Trigonal Li2MnCo3O8 from first principles

This crystal was modelled from Li2FeCo3O8 (R3m) by replacing Fe by Mn.

The geometry is from PBE (VASP, 520 eV cutoff) under symmetry constraints. Single-point runs followed with PBE+U (GPAW; U = 3.3 eV on Co 3d, U = 4.0 eV on Fe 3d, U = 3.9 eV on Mn 3d). Values from the machine-learned potential PET-OMat-S follow a separate relaxation.

Computing times, on virtual CPUs of a shared server
Method | k-points | One run
PBE (VASP) | 7×7×7 | not given
PBE+U (GPAW) | 7×7×7 | 12 min on 8 CPUs
PET-OMat-S | n/a | under 1 s on 1 CPU
One run is the wall time to compute the 14-atom cell from scratch, at fixed geometry with those k-points, plus any analysis of its bands, orbitals and charges, which differs between methods.

The density of states is a broadened average over interpolated bands, and can be 20% or more from the value at the Fermi level itself. PBE often misses the gap of magnetic compounds like this one. The formation energy's elemental references include antiferromagnetic fcc Mn. Bulk Li2MnCo3O8 was computed with one antiparallel order, which can lower its symmetry. At its relaxed geometry under PBE, the parallel order ends within 15 meV per magnetic atom, so the true order is left open.

The crystal is trigonal, R3m (No. 160, hexagonal axes), with a = 5.675 Å, c = 14.134 Å. Its sites are Li 3a (0, 0, 0.8795), 3a (0, 0, 0.5042); O 3a (0, 0, 0.7360), 9b (0.0264, 0.5132, 0.2625), 9b (0.1746, 0.3493, 0.0741), 3a (0, 0, 0.2589); Mn 3a (0, 0, 0.1181); Co 9b (0.1706, 0.3413, 0.3312).

At 0 K, PET-OMat-S finds no imaginary vibration at the zone centre.

Property | Method and value
Formation energy (eV/atom) | PBE gives −1.380
Spin moment per atom (μB) | PBE gives 0.14, PBE+U gives 0.39
Volume per atom (Å³) | PBE gives 9.39, PET-OMat-S gives 9.78
Bulk modulus (GPa) | PET-OMat-S gives 114
Density of states within 0.4 eV of E_F (states/eV per atom) | PBE gives 0.41, PBE+U gives 0.51

It has no band gap in PBE, and the states at the Fermi level are mainly Co d and O p.